Relaxed structures: TaVN2

In TaVN2, every Ta atom was replaced by Nb, Ru or W. Each began in the structure of TaVN2, and the atoms and the lattice relaxed within its symmetry.

TaVN2 (P-6m2), relaxed in rVV10 (Quantum ESPRESSO):
{"group": "P-6m2", "cell": {"a": 2.887, "c": 5.584}, "sites": [["N", "2i", "2/3", "1/3", 0.2366], ["Ta", "1b", 0, 0, 0.5], ["V", "1a", 0, 0, 0]]}

NbVN2 (P-6m2), relaxed in rVV10 (Quantum ESPRESSO):
{"group": "P-6m2", "cell": {"a": 2.889, "c": 5.584}, "sites": [["N", "2i", "2/3", "1/3", 0.2345], ["Nb", "1b", 0, 0, 0.5], ["V", "1a", 0, 0, 0]]}

NbVN2 (P-6m2), relaxed in PBE (SIESTA):
{"group": "P-6m2", "cell": {"a": 2.87, "c": 5.546}, "sites": [["N", "2i", "2/3", "1/3", 0.2349], ["Nb", "1b", 0, 0, 0.5], ["V", "1a", 0, 0, 0]]}

RuVN2 (P-6m2), unstable to distortion according to a learned potential, relaxed in rVV10 (Quantum ESPRESSO):
{"group": "P-6m2", "cell": {"a": 2.825, "c": 5.567}, "sites": [["N", "2i", "2/3", "1/3", 0.2189], ["Ru", "1b", 0, 0, 0.5], ["V", "1a", 0, 0, 0]]}

RuVN2 (P-6m2), unstable to distortion according to a learned potential, relaxed in r2SCAN (our DFT code):
{"group": "P-6m2", "cell": {"a": 2.784, "c": 5.467}, "sites": [["N", "2i", "2/3", "1/3", 0.221], ["Ru", "1b", 0, 0, 0.5], ["V", "1a", 0, 0, 0]]}

RuVN2 (P-6m2), unstable to distortion according to a learned potential, relaxed in PBE (SIESTA):
{"group": "P-6m2", "cell": {"a": 2.806, "c": 5.516}, "sites": [["N", "2i", "2/3", "1/3", 0.2209], ["Ru", "1b", 0, 0, 0.5], ["V", "1a", 0, 0, 0]]}

WVN2 (P-6m2), relaxed in PBEsol (our DFT code):
{"group": "P-6m2", "cell": {"a": 2.802, "c": 5.448}, "sites": [["N", "2i", "2/3", "1/3", 0.2438], ["V", "1a", 0, 0, 0], ["W", "1b", 0, 0, 0.5]]}

WVN2 (P-6m2), relaxed in rVV10 (Quantum ESPRESSO):
{"group": "P-6m2", "cell": {"a": 2.852, "c": 5.55}, "sites": [["N", "2i", "2/3", "1/3", 0.2448], ["V", "1a", 0, 0, 0], ["W", "1b", 0, 0, 0.5]]}

WVN2 (P-6m2), relaxed in r2SCAN (our DFT code):
{"group": "P-6m2", "cell": {"a": 2.817, "c": 5.474}, "sites": [["N", "2i", "2/3", "1/3", 0.245], ["V", "1a", 0, 0, 0], ["W", "1b", 0, 0, 0.5]]}

WVN2 (P-6m2), relaxed in PBE (SIESTA):
{"group": "P-6m2", "cell": {"a": 2.834, "c": 5.516}, "sites": [["N", "2i", "2/3", "1/3", 0.2446], ["V", "1a", 0, 0, 0], ["W", "1b", 0, 0, 0.5]]}

RuVN2 (P-6m2), held on the lattice of TaVN2, relaxed in PBEsol (our DFT code):
{"group": "P-6m2", "cell": {"a": 2.838, "c": 5.49}, "sites": [["N", "2i", "2/3", "1/3", 0.2209], ["Ru", "1b", 0, 0, 0.5], ["V", "1a", 0, 0, 0]]}

RuVN2 (P-6m2), held on the lattice of TaVN2, relaxed in rVV10 (Quantum ESPRESSO):
{"group": "P-6m2", "cell": {"a": 2.887, "c": 5.584}, "sites": [["N", "2i", "2/3", "1/3", 0.218], ["Ru", "1b", 0, 0, 0.5], ["V", "1a", 0, 0, 0]]}

RuVN2 (P-6m2), held on the lattice of TaVN2, relaxed in r2SCAN (our DFT code):
{"group": "P-6m2", "cell": {"a": 2.853, "c": 5.515}, "sites": [["N", "2i", "2/3", "1/3", 0.2197], ["Ru", "1b", 0, 0, 0.5], ["V", "1a", 0, 0, 0]]}

RuVN2 (P-6m2), held on the lattice of TaVN2, relaxed in PBE (SIESTA):
{"group": "P-6m2", "cell": {"a": 2.869, "c": 5.55}, "sites": [["N", "2i", "2/3", "1/3", 0.2199], ["Ru", "1b", 0, 0, 0.5], ["V", "1a", 0, 0, 0]]}
